Relaxed structures: FeAsSe

In FeAsSe, every Fe atom was replaced by Ru or Os. Each began in the structure of FeAsSe, and the atoms and the lattice relaxed within its symmetry.

FeAsSe (P21/c), relaxed in PBEsol+U (VASP):
{"group": "P2_1/c", "cell": {"a": 5.84, "b": 5.814, "c": 5.883, "beta": 113.63}, "sites": [["As", "4e", 0.3562, 0.1377, 0.6223], ["Fe", "4e", 0.2219, 0.5014, 0.7066], ["Se", "4e", 0.1562, 0.6306, 0.3196]]}

FeAsSe (P21/c), relaxed in r2SCAN+rVV10+SOC (our DFT code):
{"group": "P2_1/c", "cell": {"a": 5.877, "b": 5.821, "c": 5.918, "beta": 113.0}, "sites": [["As", "4e", 0.357, 0.1364, 0.6228], ["Fe", "4e", 0.2241, 0.5002, 0.7088], ["Se", "4e", 0.156, 0.6317, 0.3216]]}

FeAsSe (P21/c), relaxed in optB88-vdW (CP2K):
{"group": "P2_1/c", "cell": {"a": 6.0, "b": 5.923, "c": 6.037, "beta": 113.27}, "sites": [["As", "4e", 0.3585, 0.1388, 0.6221], ["Fe", "4e", 0.2241, 0.0001, 0.209], ["Se", "4e", 0.1553, 0.6323, 0.3223]]}

RuAsSe (P21/c), relaxed in PBEsol+U (VASP):
{"group": "P2_1/c", "cell": {"a": 6.066, "b": 6.051, "c": 6.14, "beta": 112.78}, "sites": [["As", "4e", 0.3557, 0.1341, 0.6198], ["Ru", "4e", 0.2242, 0.0019, 0.2048], ["Se", "4e", 0.1596, 0.6286, 0.312]]}

RuAsSe (P21/c), relaxed in r2SCAN+rVV10+SOC (our DFT code):
{"group": "P2_1/c", "cell": {"a": 6.085, "b": 6.072, "c": 6.154, "beta": 112.55}, "sites": [["As", "4e", 0.3548, 0.132, 0.6217], ["Ru", "4e", 0.225, 0.0022, 0.2062], ["Se", "4e", 0.16, 0.6275, 0.3131]]}

RuAsSe (P21/c), relaxed in optB88-vdW (CP2K):
{"group": "P2_1/c", "cell": {"a": 6.204, "b": 6.178, "c": 6.269, "beta": 112.83}, "sites": [["As", "4e", 0.3562, 0.1341, 0.6208], ["Ru", "4e", 0.225, 0.0024, 0.2065], ["Se", "4e", 0.1595, 0.6282, 0.3137]]}

OsAsSe (P21/c), relaxed in PBEsol+U (VASP):
{"group": "P2_1/c", "cell": {"a": 6.102, "b": 6.072, "c": 6.18, "beta": 112.64}, "sites": [["As", "4e", 0.3565, 0.1341, 0.6174], ["Os", "4e", 0.2253, 0.0028, 0.2047], ["Se", "4e", 0.1591, 0.6286, 0.3105]]}

OsAsSe (P21/c), relaxed in r2SCAN+rVV10+SOC (our DFT code):
{"group": "P2_1/c", "cell": {"a": 6.114, "b": 6.08, "c": 6.184, "beta": 112.51}, "sites": [["As", "4e", 0.3559, 0.1325, 0.6191], ["Os", "4e", 0.2255, 0.003, 0.2058], ["Se", "4e", 0.1592, 0.6281, 0.3118]]}

OsAsSe (P21/c), relaxed in optB88-vdW (CP2K):
{"group": "P2_1/c", "cell": {"a": 6.223, "b": 6.173, "c": 6.291, "beta": 112.93}, "sites": [["As", "4e", 0.3574, 0.1349, 0.6179], ["Os", "4e", 0.2252, 0.0031, 0.206], ["Se", "4e", 0.1584, 0.629, 0.3126]]}

RuAsSe (P21/c), held on the lattice of FeAsSe, relaxed in PBEsol (our DFT code):
{"group": "P2_1/c", "cell": {"a": 5.854, "b": 5.781, "c": 5.899, "beta": 113.45}, "sites": [["As", "4e", 0.3555, 0.1347, 0.62], ["Ru", "4e", 0.2239, 0.0018, 0.2029], ["Se", "4e", 0.1611, 0.6262, 0.306]]}

RuAsSe (P21/c), held on the lattice of FeAsSe, relaxed in PBEsol+U (VASP):
{"group": "P2_1/c", "cell": {"a": 5.84, "b": 5.813, "c": 5.883, "beta": 113.63}, "sites": [["As", "4e", 0.3552, 0.1358, 0.6206], ["Ru", "4e", 0.2238, 0.0018, 0.203], ["Se", "4e", 0.1616, 0.627, 0.3055]]}

RuAsSe (P21/c), held on the lattice of FeAsSe, relaxed in r2SCAN+rVV10+SOC (our DFT code):
{"group": "P2_1/c", "cell": {"a": 5.878, "b": 5.82, "c": 5.918, "beta": 113.0}, "sites": [["As", "4e", 0.3548, 0.1329, 0.6215], ["Ru", "4e", 0.2246, 0.002, 0.2041], ["Se", "4e", 0.1614, 0.6262, 0.3075]]}

RuAsSe (P21/c), held on the lattice of FeAsSe, relaxed in optB88-vdW (CP2K):
{"group": "P2_1/c", "cell": {"a": 6.0, "b": 5.923, "c": 6.037, "beta": 113.27}, "sites": [["As", "4e", 0.356, 0.1346, 0.621], ["Ru", "4e", 0.2246, 0.0023, 0.2045], ["Se", "4e", 0.161, 0.6267, 0.3083]]}
